Relaxed structures: MoAl5

In MoAl5, one Al atom in 30 (site 2 of 3) was replaced by Ge, In or Sn. All runs used one cell of 36 atoms, in which the atoms and the lattice relaxed.

Ge substituting for Al (site 2 of 3) in MoAl5 (P6322), 1 in 30, relaxed in r2SCAN:
{"group": "P321", "cell": {"a": 8.452, "c": 8.807}, "sites": [["Al", "2d", "1/3", "2/3", 0.4995], ["Al", "3e", 0, 0.333, 0], ["Al", "3e", 0, 0.6652, 0], ["Al", "3f", 0, 0.6623, 0.5], ["Al", "6g", 0.1094, 0.2213, 0.7506], ["Al", "6g", 0.1126, 0.5526, 0.7494], ["Al", "6g", 0.2204, 0.4455, 0.2501], ["Ge", "1b", 0, 0, 0.5], ["Mo", "1a", 0, 0, 0], ["Mo", "2d", "1/3", "2/3", 0.9994], ["Mo", "3f", 0, 0.3304, 0.5]]}

Ge substituting for Al (site 2 of 3) in MoAl5 (P6322), 1 in 30, relaxed in PBEsol:
{"group": "P321", "cell": {"a": 8.46, "c": 8.8}, "sites": [["Al", "2d", "1/3", "2/3", 0.4996], ["Al", "3e", 0, 0.3329, 0], ["Al", "3e", 0, 0.6651, 0], ["Al", "3f", 0, 0.6625, 0.5], ["Al", "6g", 0.1089, 0.2208, 0.7506], ["Al", "6g", 0.113, 0.5522, 0.7495], ["Al", "6g", 0.2201, 0.4458, 0.2501], ["Ge", "1b", 0, 0, 0.5], ["Mo", "1a", 0, 0, 0], ["Mo", "2d", "1/3", "2/3", 0.9995], ["Mo", "3f", 0, 0.3303, 0.5]]}

In substituting for Al (site 2 of 3) in MoAl5 (P6322), 1 in 30, relaxed in r2SCAN:
{"group": "P321", "cell": {"a": 8.485, "c": 8.856}, "sites": [["Al", "2d", "1/3", "2/3", 0.5001], ["Al", "3e", 0, 0.3352, 0], ["Al", "3e", 0, 0.6662, 0], ["Al", "3f", 0, 0.6623, 0.5], ["Al", "6g", 0.1099, 0.2256, 0.7544], ["Al", "6g", 0.113, 0.5554, 0.7501], ["Al", "6g", 0.2204, 0.4459, 0.2503], ["In", "1b", 0, 0, 0.5], ["Mo", "1a", 0, 0, 0], ["Mo", "2d", "1/3", "2/3", 0], ["Mo", "3f", 0, 0.3397, 0.5]]}

In substituting for Al (site 2 of 3) in MoAl5 (P6322), 1 in 30, relaxed in PBEsol:
{"group": "P321", "cell": {"a": 8.491, "c": 8.848}, "sites": [["Al", "2d", "1/3", "2/3", 0.5001], ["Al", "3e", 0, 0.3352, 0], ["Al", "3e", 0, 0.6661, 0], ["Al", "3f", 0, 0.6624, 0.5], ["Al", "6g", 0.1093, 0.2249, 0.7542], ["Al", "6g", 0.1133, 0.555, 0.7501], ["Al", "6g", 0.2199, 0.4462, 0.2503], ["In", "1b", 0, 0, 0.5], ["Mo", "1a", 0, 0, 0], ["Mo", "2d", "1/3", "2/3", 0], ["Mo", "3f", 0, 0.3394, 0.5]]}

Sn substituting for Al (site 2 of 3) in MoAl5 (P6322), 1 in 30, relaxed in r2SCAN:
{"group": "P321", "cell": {"a": 8.491, "c": 8.851}, "sites": [["Al", "2d", "1/3", "2/3", 0.4998], ["Al", "3e", 0, 0.3351, 0], ["Al", "3e", 0, 0.6649, 0], ["Al", "3f", 0, 0.659, 0.5], ["Al", "6g", 0.1105, 0.2263, 0.7559], ["Al", "6g", 0.1131, 0.554, 0.7498], ["Al", "6g", 0.2202, 0.4459, 0.25], ["Mo", "1a", 0, 0, 0], ["Mo", "2d", "1/3", "2/3", 0.9994], ["Mo", "3f", 0, 0.3358, 0.5], ["Sn", "1b", 0, 0, 0.5]]}

Sn substituting for Al (site 2 of 3) in MoAl5 (P6322), 1 in 30, relaxed in PBEsol:
{"group": "P321", "cell": {"a": 8.498, "c": 8.843}, "sites": [["Al", "2d", "1/3", "2/3", 0.4997], ["Al", "3e", 0, 0.3351, 0], ["Al", "3e", 0, 0.6648, 0], ["Al", "3f", 0, 0.6592, 0.5], ["Al", "6g", 0.1099, 0.2257, 0.7558], ["Al", "6g", 0.1136, 0.5536, 0.7499], ["Al", "6g", 0.2197, 0.4461, 0.25], ["Mo", "1a", 0, 0, 0], ["Mo", "2d", "1/3", "2/3", 0.9996], ["Mo", "3f", 0, 0.3356, 0.5], ["Sn", "1b", 0, 0, 0.5]]}
